Relaxed structures: MoWSSe3

In MoWSSe3, every Mo atom was replaced by V, Zr or Ta. Each began in the structure of MoWSSe3, and the atoms and the lattice relaxed within its symmetry.

ZrWSSe3 (P3m1), held on the lattice of MoWSSe3, relaxed in PBE+D3(BJ) (VASP):
{"group": "P3m1", "cell": {"a": 3.247, "c": 12.605}, "sites": [["S", "1b", "1/3", "2/3", 0.1221], ["Se", "1b", "1/3", "2/3", 0.3782], ["Se", "1c", "2/3", "1/3", 0.6054], ["Se", "1c", "2/3", "1/3", 0.899], ["W", "1c", "2/3", "1/3", 0.2428], ["Zr", "1b", "1/3", "2/3", 0.7525]]}
